Monoclinic TiGeSiN4 from first principles

This crystal was derived from SnGeSiN4 (Pm; itself made from Si3N4 by substitution) by replacing Sn by Ti.

PBEsol: plane-wave DFT (VASP), gave the structure
PET-OMAD-S+D3(BJ): machine-learned potential, relaxed for itself
r2SCAN: meta-GGA DFT (VASP), at the PBEsol geometry

Computing times, on virtual CPUs of a shared server
Method | k-points | One run
PBEsol (VASP) | 3×8×3 | 4.1 min on 1 CPU
r2SCAN (VASP) | 3×8×3 | 4.5 min on 2 CPUs
PET-OMAD-S+D3(BJ) | n/a | under 1 s on 1 CPU
One run is the wall time to compute the 14-atom cell from scratch, at fixed geometry with those k-points, plus any analysis of its bands, orbitals and charges, which differs between methods.

In PBEsol, the conduction edge lies off the points of symmetry and was only roughly located, which at times puts the electron mass 10% or more off.

The crystal is monoclinic, Pm (No. 6), with a = 7.913 Å, b = 3.063 Å, c = 7.930 Å, β = 117.7°. Its sites are N 1a (0.319, 0, 0.649), 1b (0.658, 1/2, 0.319), 1a (0.673, 0, 0.653), 1b (0.680, 1/2, 0.979), 1b (0.031, 1/2, 0.717), 1a (0.987, 0, 0.303), 1b (0.304, 1/2, 0.329), 1a (0.346, 0, 0.041); Si 1a (0.237, 0, 0.404), 1b (0.411, 1/2, 0.176); Ge 1b (0.839, 1/2, 0.235), 1a (0.175, 0, 0.776); Ti 1a (0.583, 0, 0.831), 1b (0.759, 1/2, 0.587).

Band gap (eV): PBEsol gives 1.86, r2SCAN gives 2.23
Formation energy (eV/atom): PBEsol gives −0.891, PET-OMAD-S+D3(BJ) gives −0.933
Volume per atom (Å³): PBEsol gives 12.16, PET-OMAD-S+D3(BJ) gives 11.83
Bulk modulus (GPa): PET-OMAD-S+D3(BJ) gives 109
Harmonic-mean electron mass (m_e): PBEsol gives 1.343

In PBEsol the gap is indirect; the valence edge is mainly N p; the conduction edge is mainly Ti d.

At 0 K, PET-OMAD-S+D3(BJ) finds no imaginary vibration in a supercell of 56 atoms.